Crystal record: PtCu6 (R-3)

PtCu6 was derived from PtNi6 (R-3; itself made from Ni by substitution) by replacing Ni by Cu.

Method
r2SCAN: meta-GGA DFT (our DFT code), gave the structure
HSE06: hybrid DFT (our DFT code), at the r2SCAN geometry
PET-OMat-S: machine-learned potential, relaxed for itself

Computing times, on virtual CPUs of a shared AMD EPYC server
Method | k-points | One run
r2SCAN (our DFT code) | 9×9×9 | 81 s on 1 CPU
r2SCAN (VASP) | 9×9×9 | not given
r2SCAN+rVV10 (our DFT code) | 9×9×9 | 44 s on 1 CPU
HSE06 (our DFT code) | 7×7×7 | 36 s on 6 CPUs
PET-OMat-S | n/a | under 1 s on 1 CPU
One run is the wall time to compute the 7-atom cell from scratch, at fixed geometry with those k-points, plus any analysis of its bands, orbitals and charges, which differs between methods.

HSE06 tends to make a metal's bands too wide and its moments too large, so a GGA is often nearer to measurement. The density of states is a broadened average over interpolated bands, and can be 20% or more from the value at the Fermi level itself.

Structure
The crystal is trigonal (R-3). Its primitive cell in extended XYZ format, in Å:
7
Lattice="3.4041 1.9654 2.1081 -3.4041 1.9654 2.1081 0 -3.9308 2.1081" pbc="T T T"
Cu -0.497 2.542 3.188
Cu 0.497 -2.542 3.136
Cu -1.953 -1.701 3.188
Cu 2.45 -0.84 3.188
Cu -2.45 0.84 3.136
Cu 1.953 1.701 3.136
Pt 0 0 3.162

Properties
Property | Method and value
Formation energy (eV/atom) | r2SCAN gives −0.083, PET-OMat-S gives −0.076
Volume per atom (Å³) | r2SCAN gives 12.09, PET-OMat-S gives 12.45
Bulk modulus (GPa) | PET-OMat-S gives 157
Density of states within 0.4 eV of E_F (states/eV per atom) | r2SCAN gives 0.30, HSE06 gives 0.24

It has no band gap in r2SCAN. It has none in HSE06 either.

Stability
At 0 K, PET-OMat-S finds no imaginary vibration in a supercell of 56 atoms.